Computed properties of AgAu4In (P-6m2)

AgAu4In was modelled from AgCu4In (P-6m2; itself made from Ni2In by substitution) by replacing Cu by Au.

We optimised the atoms and lattice with plane-wave PBEsol in VASP, keeping the symmetry. For comparison we relaxed it with the machine-learned potential MACE-MPA-0.

Computing times, on virtual CPUs of a shared server
Method | k-points | One run
PBEsol (VASP) | 9×9×7 | 1.8 min on 1 CPU
TPSS (VASP) | 9×9×7 | 5.7 min on 2 CPUs
MACE-MPA-0 | n/a | under 1 s on 1 CPU
One run is the wall time to compute the 6-atom cell from scratch, at fixed geometry with those k-points, plus any analysis of its bands, orbitals and charges, which differs between methods.

A machine-learned potential finds that this structure, once disturbed, distorts and gains at least 47 meV per atom. The density of states is a broadened average over interpolated bands, and can be 20% or more from the value at the Fermi level itself.

Property | PBEsol | MACE-MPA-0
Formation energy (eV/atom) | −0.058 | −0.059
Volume per atom (Å³) | 17.77 | 18.99
Density of states at E_F (states/eV per atom) | 0.28 | n/a

It has no band gap in PBEsol.

At 0 K, MACE-MPA-0 finds it unstable, with imaginary vibration at the zone centre (down to 34i cm⁻¹).

The crystal is hexagonal, P-6m2 (No. 187), with a = 4.677 Å, c = 5.627 Å. Its sites are Au 2g (0, 0, 0.253), 1f (2/3, 1/3, 1/2), 1c (1/3, 2/3, 0); Ag 1d (1/3, 2/3, 1/2); In 1e (2/3, 1/3, 0).